Relaxed structures: LaAu5Ga2Sn

One point defect at a time was put into LaAu5Ga2Sn: Sn vacancy; Au vacancy (8-fold site). The perfect cell has 36 atoms. Its lattice was held, and the atoms relaxed.

LaAu5Ga2Sn (P4/mmm), relaxed in r2SCAN:
{"group": "P4/mmm", "cell": {"a": 4.532, "c": 8.827}, "sites": [["Au", "1d", 0.5, 0.5, 0.5], ["Au", "4i", 0, 0.5, 0.2797], ["Ga", "2h", 0.5, 0.5, 0.1416], ["La", "1a", 0, 0, 0], ["Sn", "1b", 0, 0, 0.5]]}

LaAu5Ga2Sn (P4/mmm), relaxed in PBEsol:
{"group": "P4/mmm", "cell": {"a": 4.471, "c": 8.808}, "sites": [["Au", "1d", 0.5, 0.5, 0.5], ["Au", "4i", 0, 0.5, 0.2813], ["Ga", "2h", 0.5, 0.5, 0.1402], ["La", "1a", 0, 0, 0], ["Sn", "1b", 0, 0, 0.5]]}

A neutral Sn vacancy in LaAu5Ga2Sn (P4/mmm), 36-atom cell, relaxed in r2SCAN:
{"group": "I4/mmm", "cell": {"a": 9.064, "c": 17.653}, "sites": [["Au", "8h", 0.2476, 0.2476, 0], ["Au", "16n", 0, 0.2338, 0.1063], ["Au", "16n", 0, 0.2558, 0.3899], ["Ga", "16m", 0.2482, 0.2482, 0.178], ["La", "4d", 0, 0.5, 0.25], ["La", "4e", 0, 0, 0.2552], ["Sn", "2b", 0, 0, 0.5], ["Sn", "4c", 0, 0.5, 0]]}

A neutral Sn vacancy in LaAu5Ga2Sn (P4/mmm), 36-atom cell, relaxed in PBEsol:
{"group": "I4/mmm", "cell": {"a": 8.943, "c": 17.615}, "sites": [["Au", "8h", 0.2497, 0.2497, 0.5], ["Au", "16n", 0, 0.2334, 0.1042], ["Au", "16n", 0, 0.2554, 0.39], ["Ga", "16m", 0.2475, 0.2475, 0.1787], ["La", "4d", 0, 0.5, 0.25], ["La", "4e", 0, 0, 0.2546], ["Sn", "2b", 0, 0, 0.5], ["Sn", "4c", 0, 0.5, 0]]}

A neutral Au vacancy (8-fold site) in LaAu5Ga2Sn (P4/mmm), 36-atom cell, relaxed in r2SCAN:
{"group": "Imm2", "cell": {"a": 9.064, "b": 9.064, "c": 17.653}, "sites": [["Au", "2a", 0, 0, 0.1174], ["Au", "2a", 0, 0, 0.6164], ["Au", "2a", 0, 0, 0.8857], ["Au", "2b", 0, 0.5, 0.0946], ["Au", "2b", 0, 0.5, 0.3931], ["Au", "2b", 0, 0.5, 0.6062], ["Au", "2b", 0, 0.5, 0.8989], ["Au", "4d", 0, 0.2307, 0.9988], ["Au", "4d", 0, 0.2418, 0.497], ["Au", "8e", 0.2458, 0.2253, 0.3891], ["Au", "8e", 0.2495, 0.2482, 0.6102], ["Ga", "4d", 0, 0.2497, 0.3236], ["Ga", "4d", 0, 0.2533, 0.8229], ["Ga", "4d", 0, 0.2539, 0.6808], ["Ga", "4d", 0, 0.2593, 0.1793], ["La", "4c", 0.2458, 0.5, 0.7468], ["La", "4c", 0.2476, 0.5, 0.2527], ["Sn", "4c", 0.2314, 0, 0.5004], ["Sn", "4c", 0.2471, 0, 0.9974]]}

A neutral Au vacancy (8-fold site) in LaAu5Ga2Sn (P4/mmm), 36-atom cell, relaxed in PBEsol:
{"group": "Imm2", "cell": {"a": 8.943, "b": 8.943, "c": 17.615}, "sites": [["Au", "2a", 0, 0, 0.0988], ["Au", "2a", 0, 0, 0.3865], ["Au", "2a", 0, 0, 0.6087], ["Au", "2a", 0, 0, 0.8954], ["Au", "2b", 0, 0.5, 0.1132], ["Au", "2b", 0, 0.5, 0.6116], ["Au", "2b", 0, 0.5, 0.889], ["Au", "4d", 0, 0.2491, 0.4977], ["Au", "4d", 0, 0.2604, 0.9997], ["Au", "8e", 0.2482, 0.263, 0.3913], ["Au", "8e", 0.2499, 0.247, 0.1095], ["Ga", "4d", 0, 0.2438, 0.181], ["Ga", "4d", 0, 0.2486, 0.8213], ["Ga", "4d", 0, 0.2487, 0.6808], ["Ga", "4d", 0, 0.2649, 0.3246], ["La", "4c", 0.2474, 0, 0.7481], ["La", "4c", 0.2478, 0, 0.252], ["Sn", "4c", 0.2341, 0.5, 0.4979], ["Sn", "4c", 0.25, 0, 0.4985]]}
